Nb8Ga (Fmmm)

Nb8Ga was built from Nb8Al (Fmmm) by replacing Al by Ga.

We optimised the atoms and lattice with plane-wave r2SCAN in our DFT code, keeping the symmetry. For comparison we relaxed it with the hybrid HSE06 (our DFT code), PBEsol (our DFT code) and the machine-learned potential SevenNet-l3i5.

Computing times, on virtual CPUs of a shared AMD EPYC server
Method | k-points | One run
r2SCAN (our DFT code) | 8×8×8 | 70 s on 1 CPU
PBEsol (our DFT code) | 8×8×8 | 68 s on 1 CPU
mBEEF (VASP) | 8×8×8 | not given
r2SCAN+D3(BJ) (our DFT code) | 8×8×8 | 51 s on 1 CPU
HSE06 (our DFT code) | 8×8×8 | 56 s on 12 CPUs
SevenNet-l3i5 | n/a | under 1 s on 1 CPU
PBEsol+DMFT (w2dynamics) | 8×8×8 | not given
One run is the wall time to compute the 9-atom cell from scratch, at fixed geometry with those k-points, plus any analysis of its bands, orbitals and charges, which differs between methods. DMFT's k-points and times are for primitive cells, which can have fewer atoms, and one run covers its bands and all the iterations of its loop.

HSE06 tends to make a metal's bands too wide and its moments too large, so a GGA is often nearer to measurement. The density of states is a broadened average over interpolated bands, and can be 20% or more from the value at the Fermi level itself.

data_Nb8Ga
_symmetry_space_group_name_H-M 'Fmmm'
_symmetry_Int_Tables_number 69
_cell_length_a 4.613
_cell_length_b 9.844
_cell_length_c 14.058
_cell_angle_alpha 90
_cell_angle_beta 90
_cell_angle_gamma 90
loop_
_atom_site_label
_atom_site_fract_x
_atom_site_fract_y
_atom_site_fract_z
Ga1 0 0 0
Nb1 0 0.3293 0
Nb2 0 0 0.338
Nb3 0 0.1647 0.1659

Property | r2SCAN | HSE06 | PBEsol | SevenNet-l3i5
Formation energy (eV/atom) | −0.061 | −0.071 | −0.051 | −0.010
Volume per atom (Å³) | 17.73 | 17.57 | 17.26 | 18.14
Bulk modulus (GPa) | n/a | n/a | 179 | 165
Density of states at E_F (states/eV per atom) | 0.89 | 0.69 | 0.92 | n/a
Shear modulus (GPa) | n/a | n/a | 52 | 15
Debye temperature from elasticity (K) | n/a | n/a | 319 | 172
Highest phonon at Γ (cm⁻¹) | 212 | n/a | 213 | 221

It has no band gap in r2SCAN, and the states at the Fermi level are mainly Nb d. It has none in HSE06 either. Dynamical mean-field theory (PBEsol+DMFT in w2dynamics; U = 3 eV and J = 0.48 eV on Nb d) describes the paramagnet at 600 K. Such results depend on U and J. The paramagnet is a Fermi liquid. It has a mass enhancement of 1.1 and no large unscreened d moment.

At 0 K, r2SCAN finds no imaginary vibration at the zone centre.